Relaxed structures: KNaAu2Se2

In KNaAu2Se2, every Se atom was replaced by S or Te. Each began in the structure of KNaAu2Se2, and the atoms and the lattice relaxed within its symmetry.

KNaAu2Se2 (Amm2), relaxed in r2SCAN+D3(BJ) (our DFT code):
{"group": "Amm2", "cell": {"a": 6.436, "b": 6.114, "c": 8.057}, "sites": [["Au", "4c", 0.2487, 0, 0.3754], ["K", "2a", 0, 0, 0.0033], ["Na", "2b", 0.5, 0, 0.7008], ["Se", "2a", 0, 0, 0.6044], ["Se", "2b", 0.5, 0, 0.1493]]}

KNaAu2Se2 (Amm2), relaxed in HSE06 (our DFT code):
{"group": "Amm2", "cell": {"a": 6.635, "b": 6.221, "c": 8.635}, "sites": [["Au", "4c", 0.2461, 0, 0.3804], ["K", "2a", 0, 0, 0.0022], ["Na", "2b", 0.5, 0, 0.6766], ["Se", "2a", 0, 0, 0.5912], ["Se", "2b", 0.5, 0, 0.1777]]}

KNaAu2Se2 (Amm2), relaxed in vdW-DF (SIESTA):
{"group": "Amm2", "cell": {"a": 6.598, "b": 6.227, "c": 8.522}, "sites": [["Au", "4c", 0.2481, 0, 0.3773], ["K", "2a", 0, 0, 0.0062], ["Na", "2b", 0.5, 0, 0.6884], ["Se", "2a", 0, 0, 0.6073], ["Se", "2b", 0.5, 0, 0.1522]]}

KNaAu2S2 (Amm2), relaxed in PBEsol (our DFT code) (doubtful: two programs disagree under PBEsol):
{"group": "Amm2", "cell": {"a": 6.335, "b": 5.965, "c": 7.932}, "sites": [["Au", "4c", 0.249, 0, 0.3761], ["K", "2a", 0, 0, 0.9962], ["Na", "2b", 0.5, 0, 0.7047], ["S", "2a", 0, 0, 0.5895], ["S", "2b", 0.5, 0, 0.166]]}

KNaAu2S2 (Amm2), relaxed in HSE06 (our DFT code):
{"group": "Amm2", "cell": {"a": 6.813, "b": 6.016, "c": 7.922}, "sites": [["Au", "4c", 0.2501, 0, 0.3783], ["K", "2a", 0, 0, 0.9907], ["Na", "2b", 0.5, 0, 0.7033], ["S", "2a", 0, 0, 0.5769], ["S", "2b", 0.5, 0, 0.1812]]}

KNaAu2S2 (Amm2), relaxed in vdW-DF (SIESTA):
{"group": "Amm2", "cell": {"a": 6.547, "b": 6.057, "c": 8.191}, "sites": [["Au", "4c", 0.2502, 0, 0.3768], ["K", "2a", 0, 0, 0.9996], ["Na", "2b", 0.5, 0, 0.6997], ["S", "2a", 0, 0, 0.5935], ["S", "2b", 0.5, 0, 0.1621]]}

KNaAu2Te2 (Amm2), unstable to distortion according to a learned potential, relaxed in PBEsol (our DFT code) (doubtful: it relaxed to a cell whose proportions differ from the given one's by over 8%):
{"group": "Amm2", "cell": {"a": 6.726, "b": 6.495, "c": 8.8}, "sites": [["Au", "4c", 0.2298, 0, 0.3769], ["K", "2a", 0, 0, 0.0106], ["Na", "2b", 0.5, 0, 0.6603], ["Te", "2a", 0, 0, 0.6152], ["Te", "2b", 0.5, 0, 0.1686]]}

KNaAu2Te2 (Amm2), unstable to distortion according to a learned potential, relaxed in r2SCAN+D3(BJ) (our DFT code):
{"group": "Amm2", "cell": {"a": 6.989, "b": 6.514, "c": 8.217}, "sites": [["Au", "4c", 0.2504, 0, 0.3753], ["K", "2a", 0, 0, 0.0185], ["Na", "2b", 0.5, 0, 0.6901], ["Te", "2a", 0, 0, 0.6086], ["Te", "2b", 0.5, 0, 0.1408]]}

KNaAu2Te2 (Amm2), unstable to distortion according to a learned potential, relaxed in HSE06 (our DFT code):
{"group": "Amm2", "cell": {"a": 7.213, "b": 6.596, "c": 8.824}, "sites": [["Au", "4c", 0.2445, 0, 0.3822], ["K", "2a", 0, 0, 0.0084], ["Na", "2b", 0.5, 0, 0.6614], ["Te", "2a", 0, 0, 0.5991], ["Te", "2b", 0.5, 0, 0.1753]]}

KNaAu2Te2 (Amm2), unstable to distortion according to a learned potential, relaxed in vdW-DF (SIESTA):
{"group": "Amm2", "cell": {"a": 7.231, "b": 6.603, "c": 8.555}, "sites": [["Au", "4c", 0.2516, 0, 0.3773], ["K", "2a", 0, 0, 0.0184], ["Na", "2b", 0.5, 0, 0.6831], ["Te", "2a", 0, 0, 0.6109], ["Te", "2b", 0.5, 0, 0.1415]]}

KNaAu2Te2 (Amm2), held on the lattice of KNaAu2Se2, relaxed in r2SCAN (our DFT code):
{"group": "Amm2", "cell": {"a": 6.544, "b": 6.196, "c": 8.287}, "sites": [["Au", "4c", 0.2475, 0, 0.3737], ["K", "2a", 0, 0, 0.0105], ["Na", "2b", 0.5, 0, 0.6995], ["Te", "2a", 0, 0, 0.619], ["Te", "2b", 0.5, 0, 0.132]]}

KNaAu2Te2 (Amm2), held on the lattice of KNaAu2Se2, relaxed in PBEsol (our DFT code):
{"group": "Amm2", "cell": {"a": 6.356, "b": 6.141, "c": 8.37}, "sites": [["Au", "4c", 0.2406, 0, 0.3724], ["K", "2a", 0, 0, 0.0072], ["Na", "2b", 0.5, 0, 0.6986], ["Te", "2a", 0, 0, 0.6229], ["Te", "2b", 0.5, 0, 0.1352]]}

KNaAu2Te2 (Amm2), held on the lattice of KNaAu2Se2, relaxed in HSE06 (our DFT code):
{"group": "Amm2", "cell": {"a": 6.625, "b": 6.223, "c": 8.645}, "sites": [["Au", "4c", 0.2411, 0, 0.3769], ["K", "2a", 0, 0, 0.0039], ["Na", "2b", 0.5, 0, 0.6831], ["Te", "2a", 0, 0, 0.6152], ["Te", "2b", 0.5, 0, 0.1526]]}

KNaAu2Te2 (Amm2), held on the lattice of KNaAu2Se2, relaxed in vdW-DF (SIESTA):
{"group": "Amm2", "cell": {"a": 6.598, "b": 6.227, "c": 8.521}, "sites": [["Au", "4c", 0.2534, 0, 0.3753], ["K", "2a", 0, 0, 0.0114], ["Na", "2b", 0.5, 0, 0.7003], ["Te", "2a", 0, 0, 0.6241], ["Te", "2b", 0.5, 0, 0.1223]]}
